Relaxed structures: Ti2ZrVGe2

Biaxial strain was applied to Ti2ZrVGe2 in the (001) plane. Positive strain is tensile. The atoms and the rest of the lattice relaxed, so that the only stress is the imposed one.

Ti2ZrVGe2 (P-4m2), relaxed in SG4 (VASP):
{"group": "P-4m2", "cell": {"a": 3.684, "c": 7.24}, "sites": [["Ge", "2g", 0, 0.5, 0.7217], ["Ti", "2g", 0, 0.5, 0.3622], ["V", "1b", 0.5, 0.5, 0], ["Zr", "1a", 0, 0, 0]]}

Ti2ZrVGe2 (P-4m2), relaxed in HSEsol (our DFT code):
{"group": "P-4m2", "cell": {"a": 3.688, "c": 7.189}, "sites": [["Ge", "2g", 0, 0.5, 0.7222], ["Ti", "2g", 0, 0.5, 0.362], ["V", "1b", 0.5, 0.5, 0], ["Zr", "1a", 0, 0, 0]]}

Ti2ZrVGe2 (P-4m2), -0.5% biaxial strain in the (001) plane, relaxed in r2SCAN (our DFT code):
{"group": "P-4m2", "cell": {"a": 3.704, "c": 7.287}, "sites": [["Ge", "2g", 0, 0.5, 0.7215], ["Ti", "2g", 0, 0.5, 0.3621], ["V", "1b", 0.5, 0.5, 0], ["Zr", "1a", 0, 0, 0]]}

Ti2ZrVGe2 (P-4m2), -0.5% biaxial strain in the (001) plane, relaxed in PBEsol (our DFT code):
{"group": "P-4m2", "cell": {"a": 3.66, "c": 7.26}, "sites": [["Ge", "2g", 0, 0.5, 0.7211], ["Ti", "2g", 0, 0.5, 0.3632], ["V", "1b", 0.5, 0.5, 0], ["Zr", "1a", 0, 0, 0]]}

Ti2ZrVGe2 (P-4m2), -0.5% biaxial strain in the (001) plane, relaxed in SG4 (VASP):
{"group": "P-4m2", "cell": {"a": 3.666, "c": 7.26}, "sites": [["Ge", "2g", 0, 0.5, 0.7217], ["Ti", "2g", 0, 0.5, 0.3632], ["V", "1b", 0.5, 0.5, 0], ["Zr", "1a", 0, 0, 0]]}

Ti2ZrVGe2 (P-4m2), -0.5% biaxial strain in the (001) plane, relaxed in HSEsol (our DFT code):
{"group": "P-4m2", "cell": {"a": 3.67, "c": 7.207}, "sites": [["Ge", "2g", 0, 0.5, 0.7223], ["Ti", "2g", 0, 0.5, 0.363], ["V", "1b", 0.5, 0.5, 0], ["Zr", "1a", 0, 0, 0]]}

Ti2ZrVGe2 (P-4m2), -0.5% biaxial strain in the (001) plane, relaxed in HSE06 (our DFT code):
{"group": "P-4m2", "cell": {"a": 3.706, "c": 7.256}, "sites": [["Ge", "2g", 0, 0.5, 0.7224], ["Ti", "2g", 0, 0.5, 0.3627], ["V", "1b", 0.5, 0.5, 0], ["Zr", "1a", 0, 0, 0]]}

Ti2ZrVGe2 (P-4m2), -0.5% biaxial strain in the (001) plane, relaxed in LDA (CP2K):
{"group": "P-4m2", "cell": {"a": 3.618, "c": 7.207}, "sites": [["Ge", "2g", 0, 0.5, 0.7194], ["Ti", "2g", 0, 0.5, 0.3635], ["V", "1b", 0.5, 0.5, 0], ["Zr", "1a", 0, 0, 0]]}

Ti2ZrVGe2 (P-4m2), -1% biaxial strain in the (001) plane, relaxed in r2SCAN (our DFT code):
{"group": "P-4m2", "cell": {"a": 3.685, "c": 7.308}, "sites": [["Ge", "2g", 0, 0.5, 0.7215], ["Ti", "2g", 0, 0.5, 0.3632], ["V", "1b", 0.5, 0.5, 0], ["Zr", "1a", 0, 0, 0]]}

Ti2ZrVGe2 (P-4m2), -1% biaxial strain in the (001) plane, relaxed in PBEsol (our DFT code):
{"group": "P-4m2", "cell": {"a": 3.641, "c": 7.28}, "sites": [["Ge", "2g", 0, 0.5, 0.721], ["Ti", "2g", 0, 0.5, 0.3642], ["V", "1b", 0.5, 0.5, 0], ["Zr", "1a", 0, 0, 0]]}

Ti2ZrVGe2 (P-4m2), -1% biaxial strain in the (001) plane, relaxed in SG4 (VASP):
{"group": "P-4m2", "cell": {"a": 3.648, "c": 7.28}, "sites": [["Ge", "2g", 0, 0.5, 0.7216], ["Ti", "2g", 0, 0.5, 0.3641], ["V", "1b", 0.5, 0.5, 0], ["Zr", "1a", 0, 0, 0]]}

Ti2ZrVGe2 (P-4m2), -1% biaxial strain in the (001) plane, relaxed in HSEsol (our DFT code):
{"group": "P-4m2", "cell": {"a": 3.652, "c": 7.227}, "sites": [["Ge", "2g", 0, 0.5, 0.7223], ["Ti", "2g", 0, 0.5, 0.364], ["V", "1b", 0.5, 0.5, 0], ["Zr", "1a", 0, 0, 0]]}

Ti2ZrVGe2 (P-4m2), -1% biaxial strain in the (001) plane, relaxed in HSE06 (our DFT code):
{"group": "P-4m2", "cell": {"a": 3.687, "c": 7.276}, "sites": [["Ge", "2g", 0, 0.5, 0.7224], ["Ti", "2g", 0, 0.5, 0.3637], ["V", "1b", 0.5, 0.5, 0], ["Zr", "1a", 0, 0, 0]]}

Ti2ZrVGe2 (P-4m2), -1% biaxial strain in the (001) plane, relaxed in LDA (CP2K):
{"group": "P-4m2", "cell": {"a": 3.6, "c": 7.226}, "sites": [["Ge", "2g", 0, 0.5, 0.7193], ["Ti", "2g", 0, 0.5, 0.3644], ["V", "1b", 0.5, 0.5, 0], ["Zr", "1a", 0, 0, 0]]}

Ti2ZrVGe2 (P-4m2), -1.5% biaxial strain in the (001) plane, relaxed in r2SCAN (our DFT code):
{"group": "P-4m2", "cell": {"a": 3.667, "c": 7.33}, "sites": [["Ge", "2g", 0, 0.5, 0.7215], ["Ti", "2g", 0, 0.5, 0.3643], ["V", "1b", 0.5, 0.5, 0], ["Zr", "1a", 0, 0, 0]]}

Ti2ZrVGe2 (P-4m2), -1.5% biaxial strain in the (001) plane, relaxed in PBEsol (our DFT code):
{"group": "P-4m2", "cell": {"a": 3.623, "c": 7.3}, "sites": [["Ge", "2g", 0, 0.5, 0.721], ["Ti", "2g", 0, 0.5, 0.3652], ["V", "1b", 0.5, 0.5, 0], ["Zr", "1a", 0, 0, 0]]}

Ti2ZrVGe2 (P-4m2), -1.5% biaxial strain in the (001) plane, relaxed in SG4 (VASP):
{"group": "P-4m2", "cell": {"a": 3.63, "c": 7.3}, "sites": [["Ge", "2g", 0, 0.5, 0.7216], ["Ti", "2g", 0, 0.5, 0.3651], ["V", "1b", 0.5, 0.5, 0], ["Zr", "1a", 0, 0, 0]]}

Ti2ZrVGe2 (P-4m2), -1.5% biaxial strain in the (001) plane, relaxed in HSEsol (our DFT code):
{"group": "P-4m2", "cell": {"a": 3.633, "c": 7.248}, "sites": [["Ge", "2g", 0, 0.5, 0.7224], ["Ti", "2g", 0, 0.5, 0.3651], ["V", "1b", 0.5, 0.5, 0], ["Zr", "1a", 0, 0, 0]]}

Ti2ZrVGe2 (P-4m2), -1.5% biaxial strain in the (001) plane, relaxed in HSE06 (our DFT code):
{"group": "P-4m2", "cell": {"a": 3.668, "c": 7.296}, "sites": [["Ge", "2g", 0, 0.5, 0.7225], ["Ti", "2g", 0, 0.5, 0.3648], ["V", "1b", 0.5, 0.5, 0], ["Zr", "1a", 0, 0, 0]]}

Ti2ZrVGe2 (P-4m2), -1.5% biaxial strain in the (001) plane, relaxed in LDA (CP2K):
{"group": "P-4m2", "cell": {"a": 3.581, "c": 7.246}, "sites": [["Ge", "2g", 0, 0.5, 0.7192], ["Ti", "2g", 0, 0.5, 0.3654], ["V", "1b", 0.5, 0.5, 0], ["Zr", "1a", 0, 0, 0]]}

Ti2ZrVGe2 (P-4m2), -1.5% biaxial strain in the (001) plane, other dimensions held, relaxed in r2SCAN (our DFT code):
{"group": "P-4m2", "cell": {"a": 3.667, "c": 7.266}, "sites": [["Ge", "2g", 0, 0.5, 0.7211], ["Ti", "2g", 0, 0.5, 0.3632], ["V", "1b", 0.5, 0.5, 0], ["Zr", "1a", 0, 0, 0]]}

Ti2ZrVGe2 (P-4m2), -1.5% biaxial strain in the (001) plane, other dimensions held, relaxed in PBEsol (our DFT code):
{"group": "P-4m2", "cell": {"a": 3.623, "c": 7.239}, "sites": [["Ge", "2g", 0, 0.5, 0.7206], ["Ti", "2g", 0, 0.5, 0.3641], ["V", "1b", 0.5, 0.5, 0], ["Zr", "1a", 0, 0, 0]]}

Ti2ZrVGe2 (P-4m2), -1.5% biaxial strain in the (001) plane, other dimensions held, relaxed in SG4 (VASP):
{"group": "P-4m2", "cell": {"a": 3.63, "c": 7.239}, "sites": [["Ge", "2g", 0, 0.5, 0.7212], ["Ti", "2g", 0, 0.5, 0.3641], ["V", "1b", 0.5, 0.5, 0], ["Zr", "1a", 0, 0, 0]]}

Ti2ZrVGe2 (P-4m2), -1.5% biaxial strain in the (001) plane, other dimensions held, relaxed in HSEsol (our DFT code):
{"group": "P-4m2", "cell": {"a": 3.633, "c": 7.188}, "sites": [["Ge", "2g", 0, 0.5, 0.722], ["Ti", "2g", 0, 0.5, 0.364], ["V", "1b", 0.5, 0.5, 0], ["Zr", "1a", 0, 0, 0]]}

Ti2ZrVGe2 (P-4m2), -1.5% biaxial strain in the (001) plane, other dimensions held, relaxed in HSE06 (our DFT code):
{"group": "P-4m2", "cell": {"a": 3.668, "c": 7.236}, "sites": [["Ge", "2g", 0, 0.5, 0.7221], ["Ti", "2g", 0, 0.5, 0.3637], ["V", "1b", 0.5, 0.5, 0], ["Zr", "1a", 0, 0, 0]]}

Ti2ZrVGe2 (P-4m2), -1.5% biaxial strain in the (001) plane, other dimensions held, relaxed in LDA (CP2K):
{"group": "P-4m2", "cell": {"a": 3.581, "c": 7.186}, "sites": [["Ge", "2g", 0, 0.5, 0.7189], ["Ti", "2g", 0, 0.5, 0.3643], ["V", "1b", 0.5, 0.5, 0], ["Zr", "1a", 0, 0, 0]]}
